Trigonal Hg5S3Se2 from first principles

Hg5S3Se2 was modelled from Zn5S3Se2 (R3m; itself made from ZnS by substitution) by replacing Zn by Hg.

We optimised the atoms and lattice with plane-wave PBEsol in VASP, keeping the symmetry. For comparison we relaxed it with the machine-learned potential PET-MAD-S 1.6+D3(BJ).

Computing times, on virtual CPUs of a shared server
Method | k-points | One run
PBEsol (VASP) | 7×7×7 | 3 min on 2 CPUs
PET-MAD-S 1.6+D3(BJ) | n/a | under 1 s on 1 CPU
One run is the wall time to compute the 10-atom cell from scratch, at fixed geometry with those k-points, plus any analysis of its bands, orbitals and charges, which differs between methods.

The formation energy's elemental references include the S8 molecule.

{"space_group": "R3m (No. 160, hexagonal axes)", "abc_angstrom": [4.234, 4.234, 51.97], "angles": [90, 90, 120], "sites": [["S", "3a", 0, 0, 0.6809], ["S", "3a", 0, 0, 0.2186], ["S", "3a", 0, 0, 0.9497], ["Hg", "3a", 0, 0, 0.7299], ["Hg", "3a", 0, 0, 0.1331], ["Hg", "3a", 0, 0, 0.5367], ["Hg", "3a", 0, 0, 0.2679], ["Hg", "3a", 0, 0, 0.999], ["Se", "3a", 0, 0, 0.0823], ["Se", "3a", 0, 0, 0.4853]]}

At 0 K, PET-MAD-S 1.6+D3(BJ) finds no imaginary vibration in a supercell of 40 atoms.

Property | PBEsol | PET-MAD-S 1.6+D3(BJ)
Formation energy (eV/atom) | −0.176 | −0.252
Volume per atom (Å³) | 26.89 | 27.08
Bulk modulus (GPa) | n/a | 53

It has no band gap in PBEsol.